Relaxed structures: CdS

Superlattices of CdS and HgS were built with (0001) interfaces. Each has n planes of Cd and then n of Hg, and n was varied. Each stands free: its atoms and lattice relaxed, so the two kinds of layer share one in-plane lattice. The two pure crystals are given unstrained, in the same structure.

CdHgS2 (P3m1), 1 + 1 superlattice, relaxed in r2SCAN:
{"group": "P3m1", "cell": {"a": 4.181, "c": 6.797}, "sites": [["Cd", "1c", "2/3", "1/3", 0.4974], ["Hg", "1a", 0, 0, 0.0005], ["S", "1a", 0, 0, 0.3787], ["S", "1c", "2/3", "1/3", 0.8735]]}

CdHgS2 (P3m1), 1 + 1 superlattice, relaxed in PBEsol:
{"group": "P3m1", "cell": {"a": 4.143, "c": 6.737}, "sites": [["Cd", "1c", "2/3", "1/3", 0.4977], ["Hg", "1a", 0, 0, 0.0002], ["S", "1a", 0, 0, 0.3784], ["S", "1c", "2/3", "1/3", 0.8737]]}

CdHgS2 (P3m1), 2 + 2 superlattice, relaxed in r2SCAN:
{"group": "P3m1", "cell": {"a": 4.18, "c": 13.599}, "sites": [["Cd", "1a", 0, 0, 0.0001], ["Cd", "1c", "2/3", "1/3", 0.2479], ["Hg", "1a", 0, 0, 0.4989], ["Hg", "1c", "2/3", "1/3", 0.7511], ["S", "1a", 0, 0, 0.1879], ["S", "1a", 0, 0, 0.6879], ["S", "1c", "2/3", "1/3", 0.4358], ["S", "1c", "2/3", "1/3", 0.9404]]}

CdHgS2 (P3m1), 2 + 2 superlattice, relaxed in PBEsol:
{"group": "P3m1", "cell": {"a": 4.142, "c": 13.478}, "sites": [["Cd", "1a", 0, 0, 0.0002], ["Cd", "1c", "2/3", "1/3", 0.248], ["Hg", "1a", 0, 0, 0.4987], ["Hg", "1c", "2/3", "1/3", 0.7511], ["S", "1a", 0, 0, 0.188], ["S", "1a", 0, 0, 0.6878], ["S", "1c", "2/3", "1/3", 0.4359], ["S", "1c", "2/3", "1/3", 0.9402]]}

CdHgS2 (P3m1), 3 + 3 superlattice, relaxed in r2SCAN:
{"group": "P3m1", "cell": {"a": 4.18, "c": 20.402}, "sites": [["Cd", "1a", 0, 0, 0.9995], ["Cd", "1c", "2/3", "1/3", 0.1646], ["Cd", "1c", "2/3", "1/3", 0.8341], ["Hg", "1a", 0, 0, 0.3319], ["Hg", "1a", 0, 0, 0.6682], ["Hg", "1c", "2/3", "1/3", 0.4998], ["S", "1a", 0, 0, 0.1246], ["S", "1a", 0, 0, 0.4579], ["S", "1a", 0, 0, 0.7944], ["S", "1c", "2/3", "1/3", 0.2898], ["S", "1c", "2/3", "1/3", 0.626], ["S", "1c", "2/3", "1/3", 0.9593]]}

CdHgS2 (P3m1), 3 + 3 superlattice, relaxed in PBEsol:
{"group": "P3m1", "cell": {"a": 4.142, "c": 20.222}, "sites": [["Cd", "1a", 0, 0, 0.9996], ["Cd", "1c", "2/3", "1/3", 0.1647], ["Cd", "1c", "2/3", "1/3", 0.8342], ["Hg", "1a", 0, 0, 0.3318], ["Hg", "1a", 0, 0, 0.6681], ["Hg", "1c", "2/3", "1/3", 0.4998], ["S", "1a", 0, 0, 0.1247], ["S", "1a", 0, 0, 0.4578], ["S", "1a", 0, 0, 0.7942], ["S", "1c", "2/3", "1/3", 0.2899], ["S", "1c", "2/3", "1/3", 0.6259], ["S", "1c", "2/3", "1/3", 0.9594]]}

CdHgS2 (P3m1), 4 + 4 superlattice, relaxed in r2SCAN:
{"group": "P3m1", "cell": {"a": 4.18, "c": 27.203}, "sites": [["Cd", "1a", 0, 0, 0.7511], ["Cd", "1a", 0, 0, 0.9991], ["Cd", "1c", "2/3", "1/3", 0.1229], ["Cd", "1c", "2/3", "1/3", 0.8751], ["Hg", "1a", 0, 0, 0.2484], ["Hg", "1a", 0, 0, 0.5005], ["Hg", "1c", "2/3", "1/3", 0.3744], ["Hg", "1c", "2/3", "1/3", 0.6267], ["S", "1a", 0, 0, 0.0929], ["S", "1a", 0, 0, 0.3429], ["S", "1a", 0, 0, 0.595], ["S", "1a", 0, 0, 0.845], ["S", "1c", "2/3", "1/3", 0.2168], ["S", "1c", "2/3", "1/3", 0.4689], ["S", "1c", "2/3", "1/3", 0.7213], ["S", "1c", "2/3", "1/3", 0.969]]}

CdHgS2 (P3m1), 4 + 4 superlattice, relaxed in PBEsol:
{"group": "P3m1", "cell": {"a": 4.142, "c": 26.965}, "sites": [["Cd", "1a", 0, 0, 0.7512], ["Cd", "1a", 0, 0, 0.9991], ["Cd", "1c", "2/3", "1/3", 0.123], ["Cd", "1c", "2/3", "1/3", 0.8752], ["Hg", "1a", 0, 0, 0.2483], ["Hg", "1a", 0, 0, 0.5004], ["Hg", "1c", "2/3", "1/3", 0.3743], ["Hg", "1c", "2/3", "1/3", 0.6267], ["S", "1a", 0, 0, 0.0929], ["S", "1a", 0, 0, 0.3428], ["S", "1a", 0, 0, 0.5949], ["S", "1a", 0, 0, 0.8451], ["S", "1c", "2/3", "1/3", 0.2169], ["S", "1c", "2/3", "1/3", 0.4688], ["S", "1c", "2/3", "1/3", 0.7212], ["S", "1c", "2/3", "1/3", 0.969]]}
